Relaxed structures: MgZn3Se2Te2

Biaxial strain was applied to MgZn3Se2Te2 in the (0001) plane. Positive strain is tensile. Indices refer to the conventional cell of the ordered crystal (P3m1). The atoms and the rest of the lattice relaxed, so that the only stress is the imposed one.

MgZn3Se2Te2 (P3m1), +0.8% biaxial strain in the (0001) plane, relaxed in PBEsol (GPAW):
{"group": "P3m1", "cell": {"a": 4.213, "c": 27.508}, "sites": [["Mg", "1b", "1/3", "2/3", 0.7343], ["Mg", "1c", "2/3", "1/3", 0.8783], ["Se", "1b", "1/3", "2/3", 0.3464], ["Se", "1c", "2/3", "1/3", 0.2316], ["Se", "1c", "2/3", "1/3", 0.4611], ["Se", "1c", "2/3", "1/3", 0.7046], ["Te", "1b", "1/3", "2/3", 0.1089], ["Te", "1b", "1/3", "2/3", 0.5822], ["Te", "1b", "1/3", "2/3", 0.8353], ["Te", "1c", "2/3", "1/3", 0.9798], ["Zn", "1b", "1/3", "2/3", 0.0137], ["Zn", "1b", "1/3", "2/3", 0.2571], ["Zn", "1b", "1/3", "2/3", 0.4865], ["Zn", "1c", "2/3", "1/3", 0.1426], ["Zn", "1c", "2/3", "1/3", 0.3718], ["Zn", "1c", "2/3", "1/3", 0.6159]]}

MgZn3Se2Te2 (P3m1), +1.6% biaxial strain in the (0001) plane, relaxed in PBEsol (GPAW):
{"group": "P3m1", "cell": {"a": 4.246, "c": 27.368}, "sites": [["Mg", "1b", "1/3", "2/3", 0.734], ["Mg", "1c", "2/3", "1/3", 0.8779], ["Se", "1b", "1/3", "2/3", 0.3466], ["Se", "1c", "2/3", "1/3", 0.2318], ["Se", "1c", "2/3", "1/3", 0.4614], ["Se", "1c", "2/3", "1/3", 0.7051], ["Te", "1b", "1/3", "2/3", 0.1091], ["Te", "1b", "1/3", "2/3", 0.5826], ["Te", "1b", "1/3", "2/3", 0.8356], ["Te", "1c", "2/3", "1/3", 0.9799], ["Zn", "1b", "1/3", "2/3", 0.0133], ["Zn", "1b", "1/3", "2/3", 0.2569], ["Zn", "1b", "1/3", "2/3", 0.4863], ["Zn", "1c", "2/3", "1/3", 0.1422], ["Zn", "1c", "2/3", "1/3", 0.3716], ["Zn", "1c", "2/3", "1/3", 0.6158]]}

MgZn3Se2Te2 (P3m1), +2.4% biaxial strain in the (0001) plane, relaxed in PBEsol (GPAW):
{"group": "P3m1", "cell": {"a": 4.28, "c": 27.232}, "sites": [["Mg", "1b", "1/3", "2/3", 0.7337], ["Mg", "1c", "2/3", "1/3", 0.8774], ["Se", "1b", "1/3", "2/3", 0.3469], ["Se", "1c", "2/3", "1/3", 0.232], ["Se", "1c", "2/3", "1/3", 0.4616], ["Se", "1c", "2/3", "1/3", 0.7055], ["Te", "1b", "1/3", "2/3", 0.1093], ["Te", "1b", "1/3", "2/3", 0.583], ["Te", "1b", "1/3", "2/3", 0.8359], ["Te", "1c", "2/3", "1/3", 0.98], ["Zn", "1b", "1/3", "2/3", 0.0128], ["Zn", "1b", "1/3", "2/3", 0.2567], ["Zn", "1b", "1/3", "2/3", 0.4861], ["Zn", "1c", "2/3", "1/3", 0.1419], ["Zn", "1c", "2/3", "1/3", 0.3714], ["Zn", "1c", "2/3", "1/3", 0.6157]]}

MgZn3Se2Te2 (P3m1), +2.4% biaxial strain in the (0001) plane, other dimensions held, relaxed in PBEsol (GPAW):
{"group": "P3m1", "cell": {"a": 4.28, "c": 27.648}, "sites": [["Mg", "1b", "1/3", "2/3", 0.7341], ["Mg", "1c", "2/3", "1/3", 0.8779], ["Se", "1b", "1/3", "2/3", 0.3464], ["Se", "1c", "2/3", "1/3", 0.2315], ["Se", "1c", "2/3", "1/3", 0.4612], ["Se", "1c", "2/3", "1/3", 0.7048], ["Te", "1b", "1/3", "2/3", 0.1091], ["Te", "1b", "1/3", "2/3", 0.5825], ["Te", "1b", "1/3", "2/3", 0.8357], ["Te", "1c", "2/3", "1/3", 0.98], ["Zn", "1b", "1/3", "2/3", 0.0134], ["Zn", "1b", "1/3", "2/3", 0.2571], ["Zn", "1b", "1/3", "2/3", 0.4865], ["Zn", "1c", "2/3", "1/3", 0.1422], ["Zn", "1c", "2/3", "1/3", 0.3718], ["Zn", "1c", "2/3", "1/3", 0.6158]]}
